Relaxed structures from a DFT study of interstitial F in GeO2 (P42/mnm)

They can include metastable forms and reference structures, such as a clean host or a free molecule. Learned potentials proposed many of the starting structures, and made any amorphous part.

A periodic cell (FGe78O156, charge -1), relaxed in r2SCAN:
235
Lattice="0 13.235 2.8701 -13.235 0 2.8701 8.8233 4.4117 11.4803" pbc="T T T"
O -5.259 0.863 1.43
O -0.855 0.85 1.448
Ge -2.194 2.198 1.434
O -0.865 5.277 1.434
O -7.446 1.337 2.853
O -3.06 1.344 2.872
O 1.361 1.3 2.852
O -5.753 3.071 2.872
O -1.348 3.067 2.87
Ge -8.826 4.403 2.869
Ge -4.407 4.41 2.87
Ge 0.001 4.419 2.87
O -3.062 5.761 2.871
O 1.343 5.773 2.876
O -1.346 7.481 2.871
Ge -4.414 8.826 2.872
Ge 0.006 8.833 2.873
O -3.07 10.167 2.872
Ge -11.036 2.16 4.276
Ge -6.624 2.202 4.305
Ge -2.206 2.209 4.305
Ge 2.199 2.204 4.291
O 0.846 3.544 4.308
O -12.363 3.593 4.326
O -7.96 3.557 4.311
O -3.546 3.559 4.308
O -9.68 5.269 4.302
O -5.263 5.275 4.304
O -0.86 5.274 4.307
Ge -11.026 6.615 4.304
Ge -6.618 6.61 4.306
Ge -2.204 6.625 4.306
Ge 2.206 6.62 4.307
O -7.952 7.952 4.308
O -3.56 7.96 4.304
O 0.858 7.967 4.306
O -9.701 9.596 4.265
O -5.281 9.679 4.302
O -0.866 9.675 4.313
Ge -6.628 11.04 4.303
Ge -2.2 11.038 4.306
O -3.566 12.372 4.304
O -9.407 1.106 4.365
O 0.544 12.089 4.39
O -10.209 3.088 5.742
O -5.748 3.078 5.74
O -1.349 3.066 5.743
O 3.056 3.066 5.738
Ge -8.836 4.401 5.741
Ge -4.41 4.415 5.743
Ge -0.003 4.412 5.74
O -7.474 5.747 5.741
O -3.062 5.761 5.742
O 1.345 5.756 5.742
O -10.165 7.465 5.742
O -5.756 7.468 5.742
O -1.344 7.48 5.741
O 3.066 7.461 5.749
Ge -8.83 8.829 5.741
Ge -4.42 8.823 5.737
Ge 0.013 8.836 5.743
O 1.392 10.139 5.746
O -11.879 10.17 5.727
O -7.471 10.165 5.734
O -3.079 10.158 5.737
O -9.894 11.586 5.674
O -5.762 11.887 5.742
Ge -4.415 13.234 5.742
O -1.442 11.912 5.785
Ge -13.158 13.233 5.776
Ge -8.874 13.232 5.764
Ge -0.036 13.197 5.755
F -11.072 13.22 6.43
Ge -11.032 11.086 7.147
Ge -6.595 2.222 7.187
Ge -2.207 2.206 7.175
O -7.968 3.548 7.177
O 5.268 3.55 7.177
O -3.549 3.557 7.181
O 0.855 3.553 7.175
O -9.681 5.271 7.18
O -5.267 5.272 7.181
O -0.86 5.272 7.177
O 3.55 5.267 7.177
Ge -6.623 6.613 7.174
Ge -2.203 6.625 7.172
Ge 2.202 6.615 7.178
O -7.961 7.959 7.176
O -3.557 7.965 7.175
O 0.854 7.96 7.181
O -9.697 9.646 7.194
O -5.278 9.682 7.177
O -0.859 9.688 7.175
O 3.565 9.689 7.178
Ge -6.628 11.035 7.175
Ge -2.238 11.017 7.184
Ge 2.212 11.03 7.163
O -7.961 12.387 7.19
O -3.581 12.369 7.19
O 0.843 12.359 7.188
O -5.263 14.104 7.175
O -0.855 14.1 7.184
O -5.751 3.072 8.623
O -1.343 3.063 8.609
O 3.058 3.065 8.607
Ge -8.827 4.408 8.61
Ge -4.404 4.417 8.618
Ge -0.001 4.413 8.614
Ge 4.407 4.412 8.609
O -7.476 5.753 8.612
O -3.063 5.764 8.608
O 1.344 5.761 8.613
O 5.756 5.757 8.607
O -5.761 7.47 8.611
O -1.347 7.481 8.609
O 3.065 7.476 8.61
Ge -8.827 8.819 8.609
Ge -4.42 8.818 8.607
Ge 0.002 8.83 8.608
Ge 4.417 8.822 8.61
O -7.478 10.171 8.611
O -3.074 10.166 8.618
O 1.355 10.168 8.609
O -10.188 11.936 8.593
O -5.768 11.895 8.616
O -1.359 11.89 8.611
O 3.063 11.894 8.606
Ge -4.42 13.242 8.615
Ge -0.003 13.231 8.614
Ge 4.413 13.243 8.615
Ge -8.794 13.272 8.62
O -7.399 14.567 8.649
O -3.063 14.585 8.61
O 1.348 14.577 8.606
O 0.861 3.561 10.045
O -5.269 5.267 10.05
O -0.865 5.27 10.048
O 3.549 5.272 10.045
Ge -6.616 6.612 10.047
Ge -2.211 6.624 10.041
Ge 2.205 6.621 10.047
Ge 6.632 6.599 10.045
O -7.963 7.962 10.045
O -3.556 7.975 10.041
O 0.859 7.968 10.042
O 5.275 7.96 10.042
O -5.283 9.687 10.037
O -0.858 9.686 10.044
O 3.558 9.68 10.044
Ge -6.626 11.035 10.045
Ge -2.205 11.037 10.044
Ge 2.211 11.027 10.04
O -3.554 12.382 10.046
O 0.859 12.374 10.046
O 5.269 12.38 10.047
O -0.858 14.094 10.046
O 3.552 14.096 10.049
Ge 2.203 15.442 10.041
O -3.543 3.559 10.052
O -7.972 12.376 10.053
O -9.669 14.112 10.056
O -5.25 14.107 10.06
Ge -4.409 4.409 11.496
Ge -0.001 4.419 11.491
Ge 4.413 4.412 11.479
O -3.08 5.777 11.471
O 1.337 5.773 11.478
O 5.761 5.76 11.482
O -5.756 7.473 11.482
O -1.341 7.476 11.471
O 3.068 7.477 11.479
O 7.471 7.484 11.474
Ge -4.427 8.849 11.47
Ge 0.004 8.824 11.478
Ge 4.422 8.818 11.478
O -7.477 10.175 11.481
O -3.074 10.195 11.467
O 1.354 10.168 11.476
O 5.754 10.177 11.481
O -5.762 11.893 11.479
O -1.344 11.888 11.479
O 3.068 11.886 11.476
Ge -4.407 13.234 11.485
Ge 0.001 13.234 11.48
Ge 4.412 13.237 11.484
O -7.465 14.584 11.487
O -3.059 14.583 11.483
O 1.345 14.583 11.477
O 5.758 14.583 11.485
O -5.29 5.229 12.918
O -0.905 5.256 12.931
Ge 2.211 6.615 12.918
Ge -2.24 6.656 12.903
O 0.864 7.968 12.913
O 5.278 7.963 12.916
O -3.531 8.057 12.872
O -5.283 9.695 12.917
O -0.859 9.677 12.908
O 3.561 9.678 12.912
Ge -6.618 11.033 12.917
Ge -2.208 11.024 12.912
Ge 2.216 11.019 12.913
Ge 6.619 11.031 12.916
O -3.55 12.378 12.918
O 0.87 12.367 12.905
O 5.268 12.377 12.916
O -5.266 14.094 12.918
O -0.856 14.082 12.912
O 3.547 14.092 12.914
O 7.965 14.093 12.917
Ge -6.615 15.44 12.922
Ge -2.198 15.438 12.913
Ge 2.201 15.443 12.915
Ge 6.616 15.446 12.922
O 5.255 16.785 12.909
O -3.336 6.078 14.28
O -1.352 7.481 14.336
O 1.35 10.163 14.346
O -1.336 11.863 14.338
O 3.067 11.883 14.347
Ge 0.015 13.207 14.341
O -3.065 14.586 14.344
O 1.341 14.584 14.349
O -1.326 16.284 14.34
O 3.065 16.298 14.344
O 7.443 16.315 14.334
Ge -4.406 8.819 14.351
O -3.071 10.18 14.351
O -5.764 11.896 14.352
Ge -4.411 13.237 14.353
O -5.75 16.291 14.351
O -3.549 12.38 15.785
Ge -2.165 15.408 15.775
O -3.506 16.799 15.799
O 0.888 16.829 15.78

A periodic cell (FGe78O156, charge +1), relaxed in r2SCAN:
235
Lattice="0 13.235 2.8701 -13.235 0 2.8701 8.8233 4.4117 11.4803" pbc="T T T"
O -5.265 0.861 1.431
Ge -2.198 2.206 1.428
O -0.839 5.266 1.442
O -0.841 0.829 1.496
O -7.474 1.351 2.87
O -3.061 1.351 2.866
O 1.387 1.36 2.881
O -10.165 3.073 2.876
O -5.764 3.069 2.871
O -1.343 3.061 2.867
Ge -8.802 4.434 2.872
Ge -4.41 4.41 2.867
Ge 0.006 4.399 2.872
O 1.357 5.743 2.868
O -7.47 5.771 2.873
O -3.06 5.756 2.866
O -5.758 7.484 2.871
O -1.345 7.474 2.867
Ge -4.413 8.821 2.87
Ge -0.003 8.818 2.87
F -11.595 1.235 3.017
Ge -0.024 13.011 2.993
O -9.63 0.893 4.339
Ge -6.611 2.207 4.306
Ge -2.212 2.211 4.306
Ge 2.21 2.199 4.344
O -12.377 3.494 4.288
O 0.862 3.546 4.311
O -7.967 3.554 4.31
O -3.552 3.555 4.299
O -9.676 5.268 4.31
O -5.266 5.274 4.298
O -0.854 5.264 4.301
Ge -11.029 6.616 4.307
Ge -6.602 6.626 4.304
Ge -2.201 6.615 4.3
Ge 2.209 6.617 4.306
O -7.96 7.963 4.305
O -3.55 7.966 4.304
O 0.86 7.968 4.301
O -9.679 9.683 4.312
O -5.266 9.684 4.307
O -0.861 9.69 4.302
Ge -6.616 11.03 4.31
Ge -2.24 11.003 4.327
O -3.553 12.376 4.304
Ge -10.911 2.289 4.403
O 0.901 12.353 4.375
O -5.754 3.069 5.736
O -1.349 3.067 5.741
Ge -4.407 4.415 5.729
Ge -0.001 4.413 5.742
O -7.46 5.775 5.738
O -3.06 5.76 5.733
O 1.343 5.763 5.735
O -10.17 7.477 5.739
O -5.755 7.48 5.74
O -1.345 7.478 5.732
O 3.063 7.483 5.739
Ge -8.811 8.815 5.738
Ge -4.414 8.818 5.742
Ge 0.001 8.824 5.739
O -11.893 10.185 5.749
O -7.475 10.172 5.742
O 1.355 10.168 5.741
O -10.182 11.908 5.746
O -5.759 11.892 5.741
O -1.345 11.879 5.743
Ge -4.41 13.241 5.741
O -10.134 3.112 5.811
O 3.07 3.062 5.755
Ge -8.784 4.449 5.753
O -3.072 10.164 5.756
Ge -8.809 13.242 5.753
Ge -0.003 13.259 5.794
Ge -6.608 2.207 7.172
Ge -2.206 2.206 7.175
O -7.945 3.568 7.181
O -3.553 3.554 7.165
O 0.859 3.554 7.177
O 5.277 3.563 7.18
O -9.665 5.288 7.181
O -5.269 5.275 7.157
O -0.857 5.271 7.175
O 3.529 5.258 7.163
Ge -6.607 6.625 7.178
Ge -2.201 6.62 7.165
Ge 2.201 6.618 7.171
O -7.957 7.964 7.174
O -3.552 7.962 7.176
O 0.855 7.966 7.173
O -9.666 9.675 7.172
O -5.268 9.68 7.176
O -0.857 9.682 7.174
O 3.544 9.696 7.16
Ge -10.985 10.998 7.187
Ge -6.61 11.027 7.177
Ge -2.201 11.031 7.184
Ge 2.201 11.038 7.176
O -7.962 12.373 7.179
O -3.551 12.377 7.175
O 0.859 12.389 7.192
O -5.267 14.095 7.175
O -0.855 14.106 7.206
O -5.751 3.058 8.604
O -1.342 3.061 8.61
O 3.06 3.064 8.62
Ge -8.818 4.416 8.613
Ge -4.418 4.415 8.58
Ge 0.002 4.411 8.609
Ge 4.391 4.416 8.603
O -7.474 5.768 8.608
O -3.063 5.755 8.596
O 1.345 5.761 8.612
O 5.656 5.83 8.571
O -5.755 7.481 8.613
O -1.349 7.476 8.606
O 3.054 7.484 8.605
Ge -8.813 8.818 8.61
Ge -4.407 8.826 8.61
Ge 0 8.826 8.607
Ge 4.374 8.856 8.593
O -7.474 10.174 8.609
O -3.059 10.168 8.614
O 1.343 10.179 8.607
O -10.158 11.891 8.615
O -5.756 11.887 8.611
O -1.346 11.89 8.618
O 3.061 11.894 8.609
Ge -8.801 13.232 8.627
Ge -4.409 13.234 8.611
Ge -0.006 13.237 8.634
Ge 4.413 13.234 8.618
O -7.461 14.584 8.617
O -3.064 14.583 8.611
O 1.347 14.579 8.632
O -3.533 3.541 10.008
O -5.265 5.262 10.012
O -0.861 5.27 10.046
Ge -6.621 6.623 10.04
Ge -2.211 6.608 10.024
Ge 2.2 6.624 10.044
Ge 6.478 6.716 10.019
O -7.965 7.988 10.046
O 0.862 7.975 10.043
O 5.202 8.011 10.04
O -5.262 9.681 10.046
O -0.852 9.689 10.044
O 3.534 9.705 10.047
Ge -6.612 11.026 10.046
Ge 2.199 11.042 10.044
O -3.551 12.371 10.047
O 5.268 12.373 10.048
O -5.265 14.09 10.046
O 0.854 3.553 10.051
O 3.548 5.274 10.05
O -3.557 7.952 10.05
Ge -2.205 11.028 10.051
O -7.957 12.374 10.055
O 0.855 12.379 10.057
O -9.672 14.096 10.055
O -0.861 14.094 10.059
O 3.551 14.092 10.05
Ge 2.205 15.441 10.061
Ge -4.385 4.355 11.411
O -1.329 7.493 11.442
Ge 0 4.413 11.48
Ge 4.408 4.407 11.476
O -3.058 5.75 11.491
O 1.341 5.764 11.482
O 5.77 5.757 11.47
O -5.778 7.496 11.487
O 3.055 7.486 11.481
O 7.372 7.569 11.468
Ge -4.408 8.822 11.479
Ge 0.021 8.847 11.475
Ge 4.383 8.854 11.496
O -7.479 10.17 11.481
O -3.058 10.158 11.485
O 1.35 10.184 11.485
O 5.759 10.17 11.481
O -5.754 11.88 11.481
O -1.347 11.885 11.488
O 3.059 11.893 11.483
Ge -4.408 13.229 11.48
Ge -0.003 13.235 11.49
Ge 4.403 13.227 11.482
O -7.476 14.582 11.475
O -3.059 14.577 11.48
O 1.344 14.582 11.491
O 5.746 14.57 11.465
O -5.599 5.189 12.603
O -0.866 5.287 12.923
Ge 2.209 6.62 12.914
Ge -2.135 6.676 12.86
O -3.52 7.953 12.935
O 0.853 7.966 12.916
O 5.248 7.962 12.913
O -5.253 9.68 12.912
O -0.857 9.678 12.917
O 3.543 9.697 12.926
Ge -6.618 11.029 12.914
Ge -2.208 11.025 12.921
Ge 2.204 11.045 12.918
Ge 6.62 11.027 12.914
O -3.55 12.371 12.918
O 0.857 12.38 12.923
O 5.271 12.376 12.916
O -5.272 14.08 12.909
O -0.855 14.092 12.926
O 3.553 14.094 12.918
O 7.962 14.094 12.916
Ge -6.622 15.43 12.9
Ge -2.191 15.425 12.91
Ge 2.203 15.439 12.924
Ge 6.588 15.411 12.889
O 5.272 16.79 12.901
O -4.598 5.689 13.51
Ge -4.412 13.232 14.348
O -3.063 14.582 14.349
O 5.75 14.579 14.347
O -5.745 16.249 14.329
O 7.423 16.28 14.349
Ge -4.418 8.82 14.353
O -3.059 10.158 14.357
O -5.754 11.879 14.351
O -1.346 11.885 14.355
Ge 0.002 13.233 14.358
O 1.345 14.585 14.359
O -1.362 16.31 14.357
O 3.063 16.3 14.354
O -3.551 12.38 15.787
Ge -2.2 15.431 15.786
O -3.592 16.764 15.794
O 0.849 16.794 15.79

A periodic cell (FGe78O156, atomic moments summing to 0.9 μB), relaxed in r2SCAN:
235
Lattice="0 13.235 2.8701 -13.235 0 2.8701 8.8233 4.4117 11.4803" pbc="T T T"
O -0.876 0.833 1.439
O -5.262 0.865 1.433
Ge -2.203 2.204 1.434
O -0.87 5.28 1.435
O 1.355 1.334 2.849
O -7.439 1.357 2.87
O -3.063 1.35 2.871
O -5.751 3.076 2.869
O -1.343 3.064 2.867
Ge -8.811 4.42 2.869
Ge -4.406 4.415 2.869
Ge -0.008 4.429 2.876
O -7.469 5.76 2.869
O -3.066 5.762 2.871
O 1.342 5.773 2.876
O -5.758 7.475 2.869
O -1.354 7.477 2.871
Ge -4.418 8.822 2.871
Ge -0.012 8.818 2.871
O -3.075 10.16 2.871
Ge -0.031 13.182 2.871
O -9.589 0.956 4.332
Ge -6.605 2.217 4.31
Ge -2.205 2.209 4.305
Ge 2.197 2.203 4.305
Ge -11.025 2.253 4.321
O -12.364 3.607 4.324
O -7.962 3.556 4.308
O -3.547 3.558 4.305
O 0.851 3.552 4.304
O -9.68 5.271 4.305
O -5.265 5.273 4.305
O -0.865 5.275 4.31
Ge -11.029 6.619 4.306
Ge -6.611 6.616 4.307
Ge -2.212 6.621 4.307
Ge 2.206 6.62 4.308
O -7.956 7.958 4.306
O -3.559 7.963 4.307
O 0.854 7.966 4.308
O -9.691 9.637 4.288
O -5.277 9.679 4.307
O -0.864 9.681 4.309
Ge -6.619 11.031 4.306
Ge -2.223 11.02 4.313
O 0.752 12.267 4.341
O -3.564 12.372 4.308
O -5.75 3.074 5.743
O -1.347 3.065 5.741
O 3.058 3.065 5.738
Ge -8.817 4.42 5.743
Ge -4.406 4.415 5.741
Ge -0.001 4.411 5.74
O -7.47 5.757 5.742
O -3.064 5.761 5.744
O 1.345 5.757 5.74
O -10.167 7.472 5.741
O -5.756 7.471 5.744
O -1.353 7.476 5.742
O 3.066 7.467 5.747
Ge -8.82 8.815 5.741
Ge -4.419 8.82 5.742
Ge -0.008 8.817 5.744
O -11.888 10.157 5.74
O -7.481 10.171 5.742
O -3.076 10.162 5.745
O -9.965 11.648 5.74
O -5.761 11.889 5.742
Ge -4.412 13.238 5.742
Ge -0.017 13.219 5.746
F -11.068 13.261 5.738
Ge -8.793 13.275 5.739
O -10.178 3.088 5.757
O 1.355 10.146 5.757
O -1.382 11.887 5.756
Ge -6.61 2.213 7.179
Ge -2.205 2.205 7.175
O 5.26 3.549 7.171
O -7.964 3.556 7.176
O -3.55 3.554 7.177
O 0.857 3.554 7.175
O -9.678 5.277 7.177
O -5.266 5.27 7.178
O -0.859 5.271 7.176
O 3.551 5.269 7.176
Ge -6.614 6.614 7.179
Ge -2.207 6.619 7.178
Ge 2.203 6.614 7.176
O -7.956 7.959 7.177
O -3.556 7.963 7.178
O 0.851 7.958 7.178
O -9.692 9.638 7.193
O -5.275 9.68 7.178
O -0.863 9.68 7.177
O 3.559 9.686 7.174
Ge -11.034 10.988 7.189
Ge -6.619 11.033 7.176
Ge -2.218 11.025 7.181
Ge 2.209 11.032 7.175
O -7.948 12.4 7.181
O -3.562 12.375 7.18
O 0.855 12.373 7.178
O -5.262 14.102 7.178
O -0.856 14.096 7.176
O -5.76 3.066 8.613
O -1.346 3.066 8.611
O 3.06 3.065 8.611
Ge -8.827 4.412 8.61
Ge -4.41 4.409 8.611
Ge 0.001 4.414 8.61
Ge 4.41 4.41 8.608
O -7.474 5.756 8.614
O -3.064 5.756 8.613
O 1.349 5.759 8.611
O 5.76 5.757 8.609
O -5.758 7.473 8.614
O -1.352 7.476 8.613
O 3.067 7.479 8.606
Ge -8.817 8.811 8.617
Ge -4.414 8.82 8.611
Ge -0.001 8.824 8.611
Ge 4.413 8.828 8.61
O -7.48 10.174 8.608
O -3.068 10.169 8.615
O 1.35 10.171 8.608
O -10.182 11.903 8.592
O -5.76 11.891 8.613
O -1.352 11.889 8.61
O 3.062 11.891 8.608
Ge -4.412 13.239 8.613
Ge -0.003 13.233 8.611
Ge 4.407 13.238 8.61
Ge -8.812 13.252 8.614
O -7.448 14.586 8.623
O -3.062 14.584 8.61
O 1.344 14.582 8.609
O -3.554 3.548 10.044
O 0.855 3.552 10.045
O -5.265 5.271 10.046
O -0.857 5.274 10.043
O 3.56 5.273 10.041
Ge -6.614 6.615 10.048
Ge -2.212 6.614 10.046
Ge 2.216 6.623 10.04
Ge 6.62 6.615 10.047
O -3.559 7.961 10.048
O 0.862 7.968 10.044
O 5.275 7.968 10.043
O -5.276 9.685 10.041
O -0.853 9.69 10.043
O 3.555 9.685 10.043
Ge -6.621 11.034 10.043
Ge -2.205 11.034 10.045
Ge 2.205 11.029 10.042
O -7.972 12.378 10.045
O -3.553 12.38 10.045
O 0.858 12.377 10.045
O 5.264 12.378 10.043
O -9.684 14.099 10.046
O -5.263 14.1 10.049
O -0.858 14.094 10.045
O 3.548 14.094 10.043
Ge 2.204 15.443 10.045
O -7.959 7.964 10.05
Ge -4.427 4.394 11.476
Ge 0.014 4.427 11.475
Ge 4.41 4.411 11.479
O -3.055 5.745 11.502
O 1.377 5.762 11.466
O 5.76 5.759 11.48
O -5.754 7.473 11.485
O -1.353 7.499 11.463
O 3.074 7.485 11.476
O 7.482 7.478 11.48
Ge -4.419 8.839 11.474
Ge 0.007 8.831 11.477
Ge 4.419 8.827 11.478
O -7.477 10.175 11.478
O -3.067 10.182 11.473
O 1.352 10.172 11.479
O 5.755 10.177 11.477
O -5.762 11.893 11.477
O -1.346 11.892 11.481
O 3.064 11.887 11.477
Ge -4.41 13.237 11.48
Ge 0.001 13.237 11.48
Ge 4.404 13.233 11.48
O -7.478 14.582 11.477
O -3.06 14.583 11.481
O 1.346 14.583 11.478
O 5.748 14.573 11.477
O -5.287 5.244 12.912
O -0.763 5.367 12.887
Ge 2.219 6.627 12.909
Ge -2.2 6.664 12.9
O -3.54 8.018 12.897
O 0.863 7.967 12.912
O 5.277 7.969 12.914
O -5.28 9.691 12.913
O -0.856 9.682 12.913
O 3.559 9.685 12.913
Ge -6.622 11.036 12.912
Ge -2.207 11.03 12.912
Ge 2.213 11.028 12.913
Ge 6.61 11.033 12.913
O -3.558 12.373 12.913
O 0.864 12.374 12.911
O 5.263 12.375 12.915
O -5.273 14.093 12.914
O -0.851 14.097 12.916
O 3.546 14.09 12.915
O 7.961 14.093 12.913
Ge -6.628 15.436 12.911
Ge -2.199 15.443 12.915
Ge 2.203 15.44 12.916
Ge 6.602 15.431 12.91
O 5.26 16.782 12.913
O -5.766 11.892 14.349
O -1.344 11.878 14.345
Ge -4.418 13.23 14.347
Ge 0.007 13.221 14.345
O -3.054 14.558 14.334
O -5.793 16.298 14.336
O 3.063 16.298 14.349
O -3.294 6.039 14.351
O -1.344 7.489 14.35
Ge -4.416 8.837 14.35
O -3.069 10.18 14.35
O 1.344 14.583 14.353
O -1.357 16.314 14.368
O 7.434 16.289 14.351
O -3.557 12.378 15.786
Ge -2.209 15.4 15.772
O -3.661 16.676 15.752
O 0.877 16.811 15.78

A periodic cell (FGe78O156, charge +2, atomic moments summing to 0.9 μB), relaxed in r2SCAN:
235
Lattice="0 13.235 2.8701 -13.235 0 2.8701 8.8233 4.4117 11.4803" pbc="T T T"
O -5.292 0.839 1.446
O -0.895 0.87 1.4
O -0.814 5.237 1.407
Ge -2.373 2.101 1.504
O 1.355 1.388 2.837
O -1.364 3.032 2.823
F -11.831 1.327 2.869
O -3.108 1.3 2.936
O -7.491 1.351 2.875
O -10.147 3.042 2.868
O -5.773 3.061 2.876
Ge -8.789 4.446 2.87
Ge -4.432 4.415 2.879
Ge 0.004 4.408 2.881
O -3.05 5.734 2.855
O -1.337 7.455 2.859
Ge -0.005 8.822 2.87
O -9.688 0.855 4.301
Ge -6.621 2.203 4.313
Ge -2.2 2.22 4.325
Ge 2.209 2.201 4.327
O -7.966 3.562 4.307
O -3.555 3.551 4.301
O 0.86 3.551 4.303
O -9.673 5.278 4.311
O -5.272 5.276 4.309
O -0.863 5.255 4.296
Ge -6.609 6.636 4.308
Ge -2.208 6.612 4.298
Ge 2.205 6.621 4.319
Ge -10.959 6.69 4.342
O -7.952 7.98 4.311
O -3.554 7.956 4.3
O 0.864 7.979 4.303
O -9.677 9.692 4.316
O -5.275 9.675 4.31
O -0.875 9.676 4.3
Ge -6.626 11.009 4.314
Ge -2.249 10.993 4.321
O -3.583 12.352 4.316
O 0.846 12.418 4.277
Ge -10.891 2.269 4.385
O -12.177 3.659 4.362
O -5.758 3.062 5.742
O -1.346 3.071 5.743
O 3.066 3.063 5.742
Ge -4.411 4.411 5.744
Ge 0.001 4.413 5.744
O -11.881 5.794 5.737
O -7.464 5.777 5.741
O -3.063 5.754 5.733
O 1.338 5.762 5.738
O -5.753 7.477 5.746
O -1.344 7.47 5.728
O 3.064 7.477 5.747
Ge -4.415 8.811 5.742
Ge -0.004 8.826 5.735
O -11.905 10.196 5.741
O 1.333 10.192 5.73
O -10.175 11.9 5.743
O -5.783 11.871 5.75
O -1.359 11.896 5.723
Ge -8.805 13.221 5.744
Ge -0.003 13.251 5.731
O -10.095 3.068 5.806
Ge -8.784 4.445 5.757
O -10.141 7.499 5.773
Ge -8.804 8.839 5.751
O -7.478 10.176 5.754
O -3.073 10.157 5.755
Ge -4.459 13.192 5.758
Ge -6.614 2.208 7.181
Ge -2.21 2.207 7.179
O 0.858 3.55 7.173
O 5.258 3.536 7.171
O -7.937 3.575 7.187
O -3.554 3.553 7.177
O -9.673 5.283 7.181
O -5.269 5.271 7.179
O -0.861 5.269 7.171
O 3.531 5.255 7.168
Ge -6.609 6.623 7.184
Ge -2.202 6.618 7.163
Ge 2.197 6.616 7.174
O -7.952 7.973 7.185
O -3.55 7.96 7.173
O 0.859 7.973 7.167
O -9.678 9.69 7.181
O -5.271 9.678 7.179
O -0.861 9.688 7.167
O 3.55 9.689 7.17
Ge -11.025 11.028 7.174
Ge -6.617 11.017 7.199
Ge -2.204 11.035 7.173
Ge 2.2 11.039 7.166
O -7.967 12.375 7.186
O -3.571 12.357 7.184
O 0.858 12.398 7.158
O -5.296 14.075 7.187
O -0.855 14.109 7.16
O 5.72 5.712 8.548
O -5.75 3.065 8.619
O -1.352 3.068 8.61
Ge -8.819 4.417 8.612
Ge -4.411 4.412 8.613
Ge -0.005 4.407 8.605
Ge 4.366 4.371 8.596
O -7.469 5.766 8.615
O -3.067 5.758 8.601
O 1.333 5.76 8.607
O -5.745 7.482 8.613
O -1.343 7.478 8.597
O 3.059 7.469 8.603
Ge -8.824 8.82 8.614
Ge -4.4 8.827 8.605
Ge 0.002 8.831 8.6
Ge 4.39 8.827 8.601
O -7.476 10.166 8.625
O -3.06 10.169 8.608
O 1.342 10.186 8.598
O -10.181 11.902 8.602
O -5.757 11.878 8.625
O -1.35 11.899 8.599
O 3.067 11.891 8.6
Ge -8.815 13.227 8.624
Ge -4.414 13.234 8.617
Ge -0.006 13.238 8.603
Ge 4.416 13.234 8.613
O -7.489 14.59 8.617
O -3.066 14.583 8.612
O 1.34 14.582 8.606
O 0.856 3.544 10.041
O -0.868 5.26 10.043
O 3.533 5.252 10.037
Ge 6.452 6.513 9.979
Ge -6.605 6.633 10.032
Ge -2.203 6.612 10.013
Ge 2.194 6.612 10.038
O 5.207 7.924 10.038
O -3.546 7.963 10.046
O 0.882 7.987 10.029
O -0.85 9.697 10.035
O 3.547 9.687 10.039
Ge -2.206 11.034 10.031
Ge 2.203 11.045 10.029
O -3.548 12.383 10.048
O 0.864 12.389 10.034
O 5.273 12.365 10.046
O -9.688 14.085 10.046
O -0.857 14.105 10.037
O 3.55 14.087 10.041
Ge 2.202 15.436 10.036
O -3.548 3.572 10.06
O -5.262 5.283 10.058
O -7.962 7.965 10.053
O -5.267 9.667 10.053
Ge -6.614 11.022 10.058
O -7.961 12.368 10.056
O -5.275 14.09 10.05
O -1.271 7.479 11.41
O -1.319 11.912 11.448
Ge -4.412 4.426 11.486
Ge 0.004 4.401 11.47
Ge 4.354 4.359 11.48
O 5.689 5.684 11.482
O -3.056 5.799 11.509
O 1.333 5.759 11.481
O -5.77 7.444 11.53
O 3.047 7.469 11.48
O 7.105 7.548 11.482
Ge -4.402 8.821 11.47
Ge 4.372 8.828 11.479
Ge 0.037 8.856 11.461
O -7.457 10.143 11.497
O 5.767 10.14 11.48
O -3.054 10.205 11.483
O 1.358 10.189 11.475
O -5.744 11.867 11.494
O 3.067 11.887 11.471
Ge -4.411 13.239 11.483
Ge 4.405 13.224 11.474
Ge 0.012 13.258 11.47
O -7.473 14.581 11.48
O -3.07 14.592 11.486
O 1.346 14.583 11.471
O 5.751 14.567 11.461
O 3.047 16.28 11.478
Ge -2.068 6.68 12.831
O -5.305 5.281 12.949
O -0.865 5.265 12.922
Ge 2.197 6.611 12.918
O 5.206 7.924 12.924
O 0.855 7.973 12.914
O -3.352 8.07 12.858
O -5.224 9.649 12.943
O -0.849 9.69 12.908
O 3.546 9.688 12.918
Ge -6.618 11.022 12.921
Ge 6.614 11.022 12.91
Ge -2.135 11.103 12.88
Ge 2.209 11.052 12.91
O -3.527 12.399 12.915
O 0.868 12.393 12.907
O 5.271 12.367 12.907
O -5.273 14.088 12.921
O -0.855 14.107 12.913
O 3.548 14.085 12.911
O 7.951 14.082 12.913
Ge -6.615 15.444 12.912
Ge -2.205 15.448 12.917
Ge 2.194 15.424 12.91
Ge 6.575 15.403 12.894
O 5.242 16.764 12.905
O 3.069 11.891 14.348
Ge 4.406 13.224 14.348
O 5.736 14.562 14.347
O 7.407 16.246 14.348
Ge 8.68 17.523 14.349
O -4.781 7.298 14.351
Ge -4.179 9.051 14.35
O 1.356 10.191 14.35
O -2.951 10.299 14.351
O -5.733 11.856 14.351
O -1.298 11.925 14.352
Ge -4.403 13.244 14.351
Ge 0.016 13.257 14.351
O -3.073 14.605 14.359
O 1.345 14.582 14.353
O -5.766 16.303 14.364
O -1.356 16.311 14.36
O 3.04 16.276 14.352
O -3.528 12.401 15.79
Ge -2.2 15.442 15.79
O -3.563 16.829 15.812
O 0.855 16.784 15.784
